Relaxed structures: GaAl4Sb5

One point defect at a time was put into GaAl4Sb5: Ga-on-Al antisite (site 2 of 4); Ga vacancy; Ga interstitial. The perfect cell has 40 atoms. Its lattice was held, and the atoms relaxed.

A neutral Ga-on-Al antisite (site 2 of 4) in GaAl4Sb5 (R3m), 40-atom cell, relaxed in PBEsol:
{"group": "R3m", "cell": {"a": 8.698, "c": 53.219}, "sites": [["Al", "3a", 0, 0, 0.2001], ["Al", "3a", 0, 0, 0.3998], ["Al", "3a", 0, 0, 0.6001], ["Al", "9b", 0.0001, 0.5001, 0.6003], ["Al", "9b", 0.0002, 0.5001, 0.7999], ["Al", "9b", 0.0003, 0.5001, 0.3999], ["Al", "9b", 0.1669, 0.3339, 0.5333], ["Ga", "3a", 0, 0, 0.0001], ["Ga", "3a", 0, 0, 0.7999], ["Ga", "9b", 0.1667, 0.3334, 0.3333], ["Sb", "3a", 0, 0, 0.15], ["Sb", "3a", 0, 0, 0.3497], ["Sb", "3a", 0, 0, 0.5499], ["Sb", "3a", 0, 0, 0.7501], ["Sb", "3a", 0, 0, 0.9503], ["Sb", "9b", 0, 0.5, 0.5502], ["Sb", "9b", 0.0003, 0.5002, 0.3498], ["Sb", "9b", 0.1667, 0.3334, 0.0832], ["Sb", "9b", 0.1668, 0.3335, 0.2835], ["Sb", "9b", 0.1672, 0.3344, 0.4832]]}

A neutral Ga vacancy in GaAl4Sb5 (R3m), 40-atom cell, spin-polarized, relaxed in PBEsol:
{"group": "R3m", "cell": {"a": 8.698, "c": 53.219}, "sites": [["Al", "3a", 0, 0, 0.202], ["Al", "3a", 0, 0, 0.3993], ["Al", "3a", 0, 0, 0.6005], ["Al", "3a", 0, 0, 0.7982], ["Al", "9b", 0.0017, 0.5009, 0.7998], ["Al", "9b", 0.0116, 0.5058, 0.6021], ["Al", "9b", 0.1672, 0.3344, 0.5334], ["Al", "9b", 0.1687, 0.3373, 0.7309], ["Ga", "9b", 0.1699, 0.3399, 0.3338], ["Sb", "3a", 0, 0, 0.1511], ["Sb", "3a", 0, 0, 0.3491], ["Sb", "3a", 0, 0, 0.55], ["Sb", "3a", 0, 0, 0.7474], ["Sb", "3a", 0, 0, "23/24"], ["Sb", "9b", 0.001, 0.5005, 0.9505], ["Sb", "9b", 0.0016, 0.5008, 0.7494], ["Sb", "9b", 0.0038, 0.5019, 0.5514], ["Sb", "9b", 0.1676, 0.3352, 0.4829], ["Sb", "9b", 0.1811, 0.3621, 0.6804]]}

A neutral Ga interstitial in GaAl4Sb5 (R3m), 40-atom cell, relaxed in PBEsol:
{"group": "R3m", "cell": {"a": 8.698, "c": 53.219}, "sites": [["Al", "3a", 0, 0, 0.1], ["Al", "3a", 0, 0, 0.2998], ["Al", "3a", 0, 0, 0.6984], ["Al", "3a", 0, 0, 0.8995], ["Al", "9b", 0.0003, 0.5002, 0.8999], ["Al", "9b", 0.0028, 0.5014, 0.6994], ["Al", "9b", 0.0074, 0.5037, 0.1008], ["Al", "9b", 0.1675, 0.3349, 0.6327], ["Ga", "3a", 0, 0, 0.5021], ["Ga", "3a", 0, 0, 0.7495], ["Ga", "9b", 0.0001, 0.5, 0.501], ["Sb", "3a", 0, 0, 0.05], ["Sb", "3a", 0, 0, 0.2499], ["Sb", "3a", 0, 0, 0.4523], ["Sb", "3a", 0, 0, 0.6487], ["Sb", "3a", 0, 0, 0.8497], ["Sb", "9b", 0.0003, 0.5002, 0.6496], ["Sb", "9b", 0.0005, 0.5002, 0.85], ["Sb", "9b", 0.0044, 0.5022, 0.0497], ["Sb", "9b", 0.167, 0.334, 0.5829], ["Sb", "9b", 0.1679, 0.3358, 0.7842]]}
